Relaxed structures: TaAs

The outermost plane of As on both faces of a (100) film of TaAs was replaced by Si, P or Ge. The film has 20 atoms in its cell. They relaxed, at the in-plane lattice that an earlier step gave it.

A (100) film of TaAs, about 9 Å thick, relaxed in PBE (VASP):
20
Lattice="11.7572 0 0 0 3.4646 0 0 0 19.9304" pbc="T T F"
As 7.822 0 6.432
As 4.717 1.732 6.39
Ta 0.424 1.732 6.529
Ta 2.733 0 6.583
Ta 5.869 0 8.099
As 10.8 0 8.091
Ta 8.737 1.732 8.217
As 1.999 1.732 8.397
Ta 3.079 0 9.965
As 7.778 0 9.965
As 5.024 1.732 9.965
Ta 11.656 1.732 9.965
As 1.999 1.732 11.534
Ta 8.737 1.732 11.713
Ta 5.869 0 11.831
As 10.8 0 11.839
Ta 2.733 0 13.347
Ta 0.424 1.732 13.401
As 7.822 0 13.499
As 4.717 1.732 13.541

A (100) film of TaAs, about 9 Å thick, with Si for the outermost As, relaxed in PBE (VASP):
20
Lattice="11.7572 0 0 0 3.4646 0 0 0 20.1684" pbc="T T F"
Si 7.792 0 6.592
Ta 2.685 0 6.67
Ta 0.398 1.732 6.676
Si 4.628 1.732 6.686
Ta 5.877 0 8.201
As 10.811 0 8.211
Ta 8.777 1.732 8.348
As 2.041 1.732 8.505
Ta 3.13 0 10.084
As 7.827 0 10.084
As 5.095 1.732 10.084
Ta 11.669 1.732 10.084
As 2.041 1.732 11.663
Ta 8.777 1.732 11.821
Ta 5.877 0 11.968
As 10.811 0 11.958
Ta 2.685 0 13.499
Ta 0.398 1.732 13.492
Si 4.628 1.732 13.482
Si 7.792 0 13.577

A (100) film of TaAs, about 9 Å thick, with P for the outermost As, relaxed in PBE (VASP):
20
Lattice="11.7572 0 0 0 3.4646 0 0 0 20.1684" pbc="T T F"
Ta 0.446 1.732 6.64
Ta 2.829 0 6.737
P 7.799 0 6.739
P 4.666 1.732 6.657
Ta 5.825 0 8.17
As 10.828 0 8.189
Ta 8.728 1.732 8.301
As 1.995 1.732 8.522
Ta 3.079 0 10.084
As 7.757 0 10.084
As 5.024 1.732 10.084
Ta 11.65 1.732 10.084
As 1.995 1.732 11.646
Ta 8.728 1.732 11.867
Ta 5.825 0 11.998
As 10.828 0 11.979
Ta 2.829 0 13.431
P 7.799 0 13.429
Ta 0.446 1.732 13.528
P 4.666 1.732 13.511

A (100) film of TaAs, about 9 Å thick, with Ge for the outermost As, relaxed in PBE (VASP):
20
Lattice="11.7572 0 0 0 3.4646 0 0 0 20.1684" pbc="T T F"
Ge 7.819 0 6.428
Ge 4.654 1.732 6.591
Ta 2.64 0 6.659
Ta 0.384 1.732 6.659
Ta 5.903 0 8.213
As 10.804 0 8.217
Ta 8.802 1.732 8.397
As 2.024 1.732 8.499
Ta 3.111 0 10.084
As 7.819 0 10.084
As 5.087 1.732 10.084
Ta 11.661 1.732 10.084
As 2.024 1.732 11.67
Ta 8.802 1.732 11.772
Ta 5.903 0 11.955
As 10.804 0 11.952
Ta 2.64 0 13.51
Ta 0.384 1.732 13.509
Ge 4.654 1.732 13.578
Ge 7.819 0 13.74
